Relaxed structures: Ta2WMo8

Films of Ta2WMo8 were cut with (001) or (100) faces. Each has the bulk's composition, and bare surfaces. Indices refer to the conventional cell of the ordered crystal (C2/m). The in-plane lattice was held at the bulk's, and all atoms relaxed.

Ta2WMo8 (C2/m), relaxed in PBEsol:
{"group": "C2/m", "cell": {"a": 16.114, "b": 3.15, "c": 7.073, "beta": 105.41}, "sites": [["Mo", "4i", 0.0445, 0.5, 0.7263], ["Mo", "4i", 0.089, 0, 0.4514], ["Mo", "4i", 0.1349, 0.5, 0.1781], ["Mo", "4i", 0.18, 0, 0.9115], ["Ta", "4i", 0.2257, 0.5, 0.6403], ["W", "2a", 0, 0, 0]]}

The (001) surface of Ta2WMo8 (C2/m), 13.6 Å film, relaxed in r2SCAN:
22
Lattice="3.1689 0 0 -1.5844 8.1125 0 0 0 25.9745" pbc="T T F"
Mo 1.584 5.722 6.676
Ta 1.584 2.466 7.214
Mo 0 7.381 7.671
Mo 0 4.363 8.331
Mo 0 1.218 8.909
W 1.584 6.232 9.584
Mo 1.584 3.145 10.171
Mo 0 8.092 10.782
Mo 0 4.99 11.442
Ta 0 1.875 12.021
Mo 1.584 6.811 12.656
Mo 1.584 3.736 13.318
Ta 1.584 0.559 13.953
Mo 0 5.557 14.532
Mo 0 2.454 15.192
Mo 1.584 7.402 15.803
W 1.584 4.315 16.391
Mo 1.584 1.217 17.065
Mo 0 6.184 17.644
Mo 0 3.166 18.303
Ta 1.584 8.081 18.761
Mo 1.584 4.825 19.298

The (001) surface of Ta2WMo8 (C2/m), 13.6 Å film, relaxed in PBEsol:
22
Lattice="3.1495 0 0 -1.5748 8.0569 0 0 0 25.9745" pbc="T T F"
Mo 1.575 5.675 6.725
Ta 1.575 2.453 7.231
Mo 0 7.345 7.709
Mo 0 4.331 8.363
Mo 0 1.208 8.933
W 1.575 6.189 9.605
Mo 1.575 3.119 10.19
Mo 0 8.041 10.795
Mo 0 4.955 11.454
Ta 0 1.861 12.031
Mo 1.575 6.765 12.659
Mo 1.575 3.71 13.315
Ta 1.575 0.556 13.943
Mo 0 5.52 14.521
Mo 0 2.433 15.18
Mo 1.575 7.355 15.784
W 1.575 4.286 16.37
Mo 1.575 1.21 17.041
Mo 0 6.144 17.612
Mo 0 3.129 18.265
Ta 1.575 8.021 18.743
Mo 1.575 4.799 19.25

The (100) surface of Ta2WMo8 (C2/m), 15.5 Å film, relaxed in r2SCAN:
22
Lattice="3.1689 0 0 0 7.1187 0 0 0 27.7804" pbc="T T F"
Ta 0 5.809 6.617
Mo 1.584 0.722 7.243
Mo 0 2.762 7.904
Mo 1.584 4.989 8.572
Mo 0 0.018 9.304
W 1.584 2.173 9.967
Mo 0 4.308 10.676
Mo 1.584 6.456 11.384
Mo 0 1.472 12.082
Mo 1.584 3.556 12.797
Ta 0 5.685 13.51
Ta 1.584 0.781 14.271
Mo 0 2.91 14.983
Mo 1.584 4.994 15.698
Mo 0 0.01 16.396
Mo 1.584 2.158 17.104
W 0 4.293 17.814
Mo 1.584 6.448 18.476
Mo 0 1.476 19.209
Mo 1.584 3.703 19.876
Mo 0 5.744 20.537
Ta 1.584 0.657 21.163

The (100) surface of Ta2WMo8 (C2/m), 15.5 Å film, relaxed in PBEsol:
22
Lattice="3.1495 0 0 0 7.0729 0 0 0 27.7804" pbc="T T F"
Ta 0 5.761 6.664
Mo 1.575 0.719 7.287
Mo 0 2.75 7.935
Mo 1.575 4.955 8.61
Mo 0 0.021 9.332
W 1.575 2.161 9.996
Mo 0 4.283 10.697
Mo 1.575 6.414 11.402
Mo 0 1.465 12.093
Mo 1.575 3.538 12.807
Ta 0 5.651 13.515
Ta 1.575 0.773 14.266
Mo 0 2.886 14.974
Mo 1.575 4.96 15.688
Mo 0 0.01 16.379
Mo 1.575 2.141 17.083
W 0 4.263 17.784
Mo 1.575 6.404 18.449
Mo 0 1.469 19.17
Mo 1.575 3.674 19.845
Mo 0 5.705 20.493
Ta 1.575 0.664 21.116
